Relaxed structures: HfCuGaAl

One point defect at a time was put into HfCuGaAl: Cu-on-Al antisite; Cu-on-Ga antisite; H interstitial. The perfect cell has 32 atoms. Its lattice was held, and the atoms relaxed.

HfCuGaAl (Pmmm), relaxed in PBEsol:
{"group": "Pmmm", "cell": {"a": 3.901, "b": 3.927, "c": 4.041}, "sites": [["Al", "1g", 0, 0.5, 0.5], ["Cu", "1d", 0.5, 0, 0.5], ["Ga", "1f", 0.5, 0.5, 0], ["Hf", "1a", 0, 0, 0]]}

A neutral Cu-on-Al antisite in HfCuGaAl (Pmmm), 32-atom cell, relaxed in r2SCAN:
{"group": "Fmmm", "cell": {"a": 8.109, "b": 15.683, "c": 15.792}, "sites": [["Al", "4a", 0, 0, 0], ["Al", "8c", 0, 0.25, 0.25], ["Al", "8h", 0, 0.2435, 0], ["Al", "8i", 0, 0, 0.251], ["Cu", "4b", 0, 0, 0.5], ["Cu", "16m", 0, 0.1241, 0.3754], ["Cu", "16m", 0, 0.1249, 0.1264], ["Ga", "16k", 0.25, 0.1249, 0.25], ["Ga", "16o", 0.2343, 0.1234, 0.5], ["Hf", "16j", 0.25, 0.25, 0.1245], ["Hf", "16n", 0.2498, 0, 0.1248]]}

A neutral Cu-on-Al antisite in HfCuGaAl (Pmmm), 32-atom cell, relaxed in PBEsol:
{"group": "Fmmm", "cell": {"a": 8.081, "b": 15.605, "c": 15.707}, "sites": [["Al", "4a", 0, 0, 0], ["Al", "8c", 0, 0.25, 0.25], ["Al", "8h", 0, 0.2415, 0], ["Al", "8i", 0, 0, 0.2509], ["Cu", "4b", 0, 0, 0.5], ["Cu", "16m", 0, 0.124, 0.3753], ["Cu", "16m", 0, 0.1247, 0.1267], ["Ga", "16k", 0.25, 0.1249, 0.25], ["Ga", "16o", 0.2312, 0.1233, 0.5], ["Hf", "16j", 0.25, 0.25, 0.1244], ["Hf", "16n", 0.2499, 0, 0.1248]]}

A neutral Cu-on-Ga antisite in HfCuGaAl (Pmmm), 32-atom cell, relaxed in r2SCAN:
{"group": "Fmmm", "cell": {"a": 8.109, "b": 15.683, "c": 15.792}, "sites": [["Al", "16k", 0.25, 0.1247, 0.25], ["Al", "16o", 0.2445, 0.1178, 0], ["Cu", "4a", 0, 0, 0], ["Cu", "16j", 0.25, 0.25, 0.1241], ["Cu", "16n", 0.2465, 0, 0.1244], ["Ga", "4b", 0, 0, 0.5], ["Ga", "8c", 0, 0.25, 0.25], ["Ga", "8h", 0, 0.2498, 0.5], ["Ga", "8i", 0, 0, 0.25], ["Hf", "16m", 0, 0.1251, 0.3755], ["Hf", "16m", 0, 0.1255, 0.1257]]}

A neutral Cu-on-Ga antisite in HfCuGaAl (Pmmm), 32-atom cell, relaxed in PBEsol:
{"group": "Fmmm", "cell": {"a": 8.081, "b": 15.605, "c": 15.707}, "sites": [["Al", "16k", 0.25, 0.1248, 0.25], ["Al", "16o", 0.2445, 0.1179, 0], ["Cu", "4a", 0, 0, 0], ["Cu", "16j", 0.25, 0.25, 0.124], ["Cu", "16n", 0.2465, 0, 0.1246], ["Ga", "4b", 0, 0, 0.5], ["Ga", "8c", 0, 0.25, 0.25], ["Ga", "8h", 0, 0.2498, 0.5], ["Ga", "8i", 0, 0, 0.2501], ["Hf", "16m", 0, 0.1251, 0.3755], ["Hf", "16m", 0, 0.1255, 0.1257]]}

A neutral H interstitial in HfCuGaAl (Pmmm), 32-atom cell, relaxed in r2SCAN:
33
Lattice="0 0 8.1085 7.8415 0 4.0543 0 7.896 4.0543" pbc="T T T"
Cu 1.957 0.012 2.042
Hf 0.028 3.912 3.984
Ga 1.983 1.937 4.11
Hf 3.932 3.93 4.083
Ga 1.975 5.914 4.059
Hf 0.012 7.885 4.07
Cu 1.977 0.001 6.096
Al 7.659 1.82 6.096
Al 3.963 1.941 6.096
Al 0.019 1.985 6.096
Cu 1.936 3.933 6.096
Cu 5.814 3.973 6.096
Al 0.033 5.868 6.096
Al 3.925 5.915 6.096
Ga 1.983 1.937 8.083
Hf 3.932 3.93 8.109
Ga 1.975 5.914 8.134
Ga 5.9 5.894 8.143
Hf 0.012 7.885 8.123
Hf 3.939 7.878 8.115
Ga 5.882 1.961 8.186
Hf 0.028 3.912 8.209
Cu 5.89 0.013 10.151
Al 3.889 1.962 10.151
H 0.607 3.479 10.151
Cu 5.927 3.933 10.151
Cu 2.164 4.087 10.151
Al 3.969 5.921 10.151
Cu 5.868 7.805 10.151
Ga 5.882 1.961 12.115
Ga 5.9 5.894 12.158
Hf 3.939 7.878 12.186
Al 7.794 5.988 14.205

A neutral H interstitial in HfCuGaAl (Pmmm), 32-atom cell, relaxed in PBEsol:
33
Lattice="0 0 8.0813 7.8025 0 4.0407 0 7.8535 4.0407" pbc="T T T"
Cu 1.955 0.002 2.035
Hf 0.023 3.895 3.992
Ga 1.966 5.877 4.044
Ga 1.971 1.93 4.073
Hf 3.916 3.907 4.069
Hf 0.014 7.838 4.054
Al 7.665 1.819 6.076
Al 3.934 1.93 6.076
Al 0.026 1.966 6.076
Cu 1.937 3.91 6.076
Cu 5.788 3.941 6.076
Al 0.034 5.843 6.076
Al 3.905 5.882 6.076
Ga 1.971 1.93 8.078
Ga 5.857 1.946 8.146
Hf 3.916 3.907 8.083
Ga 1.966 5.877 8.108
Ga 5.869 5.863 8.116
Hf 0.014 7.838 8.097
Hf 3.919 7.833 8.091
Hf 0.023 3.895 8.16
Cu 5.859 0.009 10.117
Al 3.889 1.945 10.117
H 0.531 3.581 10.117
Cu 5.891 3.909 10.117
Cu 2.149 4.006 10.117
Al 3.942 5.883 10.117
Cu 1.968 7.845 10.117
Cu 5.846 7.776 10.117
Ga 5.857 1.946 12.087
Ga 5.869 5.863 12.117
Hf 3.919 7.833 12.142
Al 7.753 5.949 14.157
